Relaxed structures: Ga2AlN2Sb

In Ga2AlN2Sb, every Al atom was replaced by B or In. Each began in the structure of Ga2AlN2Sb, and the atoms and the lattice relaxed within its symmetry.

Ga2AlN2Sb (Cm), relaxed in r2SCAN (our DFT code):
{"group": "Cm", "cell": {"a": 12.542, "b": 3.19, "c": 4.987, "beta": 112.36}, "sites": [["Al", "2a", 0.4602, 0.5, 0.9019], ["Ga", "2a", 0.1697, 0.5, 0.8413], ["Ga", "2a", 0.3724, 0, 0.3224], ["N", "2a", 0.3562, 0.5, 0.0884], ["N", "2a", 0.4769, 0, 0.7231], ["Sb", "2a", 0.1646, 0, 0.3729]]}

Ga2AlN2Sb (Cm), relaxed in HSE06 (our DFT code):
{"group": "Cm", "cell": {"a": 12.438, "b": 3.172, "c": 5.028, "beta": 112.76}, "sites": [["Al", "2a", 0.46, 0.5, 0.9019], ["Ga", "2a", 0.1688, 0.5, 0.8404], ["Ga", "2a", 0.3732, 0, 0.3219], ["N", "2a", 0.3553, 0.5, 0.0868], ["N", "2a", 0.4782, 0, 0.7231], ["Sb", "2a", 0.1645, 0, 0.3759]]}

Ga2AlN2Sb (Cm), relaxed in HSE12s (our DFT code):
{"group": "Cm", "cell": {"a": 12.399, "b": 3.163, "c": 5.015, "beta": 112.75}, "sites": [["Al", "2a", 0.4597, 0.5, 0.901], ["Ga", "2a", 0.1688, 0.5, 0.8416], ["Ga", "2a", 0.3735, 0, 0.3216], ["N", "2a", 0.3552, 0.5, 0.0868], ["N", "2a", 0.4782, 0, 0.7228], ["Sb", "2a", 0.1645, 0, 0.3762]]}

Ga2AlN2Sb (Cm), relaxed in LDA (SIESTA):
{"group": "Cm", "cell": {"a": 12.267, "b": 3.194, "c": 4.958, "beta": 112.72}, "sites": [["Al", "2a", 0.4616, 0.5, 0.9042], ["Ga", "2a", 0.1684, 0.5, 0.8324], ["Ga", "2a", 0.3712, 0, 0.3222], ["N", "2a", 0.3539, 0.5, 0.0861], ["N", "2a", 0.4803, 0, 0.7258], ["Sb", "2a", 0.1646, 0, 0.3794]]}

Ga2BN2Sb (Cm), unstable to distortion according to a learned potential, relaxed in r2SCAN (our DFT code):
{"group": "Cm", "cell": {"a": 13.441, "b": 2.914, "c": 4.806, "beta": 103.96}, "sites": [["B", "2a", 0.4429, 0.5, 0.8883], ["Ga", "2a", 0.1191, 0.5, 0.798], ["Ga", "2a", 0.3827, 0, 0.3406], ["N", "2a", 0.4112, 0.5, 0.1387], ["N", "2a", 0.4624, 0, 0.7484], ["Sb", "2a", 0.1816, 0, 0.3362]]}

Ga2BN2Sb (Cm), unstable to distortion according to a learned potential, relaxed in HSE06 (our DFT code):
{"group": "Cm", "cell": {"a": 13.544, "b": 2.858, "c": 4.939, "beta": 104.03}, "sites": [["B", "2a", 0.4405, 0.5, 0.8885], ["Ga", "2a", 0.116, 0.5, 0.7951], ["Ga", "2a", 0.3863, 0, 0.3434], ["N", "2a", 0.4158, 0.5, 0.1429], ["N", "2a", 0.4572, 0, 0.7486], ["Sb", "2a", 0.1841, 0, 0.3315]]}

Ga2InN2Sb (Cm), relaxed in r2SCAN (our DFT code):
{"group": "Cm", "cell": {"a": 11.803, "b": 3.406, "c": 5.603, "beta": 113.66}, "sites": [["Ga", "2a", 0.1648, 0.5, 0.5479], ["Ga", "2a", 0.3652, 0, 0.4132], ["In", "2a", 0.4579, 0.5, 0.0078], ["N", "2a", 0.3339, 0.5, 0.564], ["N", "2a", 0.4982, 0, 0.2871], ["Sb", "2a", 0.1801, 0, 0.9299]]}

Ga2InN2Sb (Cm), relaxed in HSE06 (our DFT code) (doubtful: it relaxed to a cell whose proportions differ from the given one's by over 8%):
{"group": "Cm", "cell": {"a": 11.88, "b": 3.557, "c": 5.367, "beta": 114.45}, "sites": [["Ga", "2a", 0.1663, 0.5, 0.5581], ["Ga", "2a", 0.3638, 0, 0.4113], ["In", "2a", 0.4628, 0.5, 0.0129], ["N", "2a", 0.3352, 0.5, 0.5692], ["N", "2a", 0.4956, 0, 0.2779], ["Sb", "2a", 0.1762, 0, 0.9208]]}

Ga2InN2Sb (Cm), relaxed in HSE12s (our DFT code) (doubtful: it relaxed to a cell whose proportions differ from the given one's by over 8%):
{"group": "Cm", "cell": {"a": 11.838, "b": 3.542, "c": 5.351, "beta": 114.41}, "sites": [["Ga", "2a", 0.1663, 0.5, 0.5569], ["Ga", "2a", 0.3641, 0, 0.412], ["In", "2a", 0.4625, 0.5, 0.0129], ["N", "2a", 0.3354, 0.5, 0.5692], ["N", "2a", 0.4956, 0, 0.2777], ["Sb", "2a", 0.1762, 0, 0.9212]]}

Ga2InN2Sb (Cm), relaxed in LDA (SIESTA):
{"group": "Cm", "cell": {"a": 11.796, "b": 3.374, "c": 5.532, "beta": 113.76}, "sites": [["Ga", "2a", 0.1644, 0.5, 0.5455], ["Ga", "2a", 0.3654, 0, 0.414], ["In", "2a", 0.4586, 0.5, 0.0053], ["N", "2a", 0.335, 0.5, 0.5686], ["N", "2a", 0.4967, 0, 0.2834], ["Sb", "2a", 0.18, 0, 0.9332]]}
